Crystal record: RuCoPtSi6 (Imm2)

This crystal was built from RuCoNiSi6 (Imm2; itself made from NiSi2 by substitution) by replacing Ni by Pt.

How was it computed?
GPAW relaxed the cell in PBEsol, with GPAW's PBE PAW data sets, plane waves to 650 eV, Gaussian smearing of 0.1 eV. A copy was also relaxed with the machine-learned potential PET-OMat-S.

Computing times, on virtual CPUs of a shared server
Method | k-points | One run
PBEsol (GPAW) | 8×8×8 | 3.3 min on 8 CPUs
LAK (VASP) | 8×8×8 | not given
PET-OMat-S | n/a | under 1 s on 1 CPU
One run is the wall time to compute the 9-atom cell from scratch, at fixed geometry with those k-points, plus any analysis of its bands, orbitals and charges, which differs between methods.

The density of states is a broadened average over interpolated bands, and can be 20% or more from the value at the Fermi level itself. The properties listed below are for a state with no moment on Co.

What does the calculation predict?
Formation energy (eV/atom): PBEsol gives −0.483, PET-OMat-S gives −0.419
Volume per atom (Å³): PBEsol gives 14.22, PET-OMat-S gives 14.54
Bulk modulus (GPa): PET-OMat-S gives 149
Density of states at E_F (states/eV per atom): PBEsol gives 0.21

It has no band gap in PBEsol.

What is known of its stability?
At 0 K, PET-OMat-S finds no imaginary vibration in a supercell of 72 atoms.

Where are the atoms?
The crystal is orthorhombic (Imm2). Its primitive cell in extended XYZ format, in Å:
9
Lattice="-3.8342 0 0 0 6.1503 0 1.9171 -3.0752 -5.4254" pbc="T T T"
Si 0 -1.821 -5.385
Si 0 1.821 -5.385
Si 0 4.754 -1.803
Si 0 1.396 -1.803
Si -1.917 1.555 -3.665
Si -1.917 -1.555 -3.665
Co -1.917 3.075 -5.406
Pt -1.917 3.075 -1.619
Ru 0 0 -3.823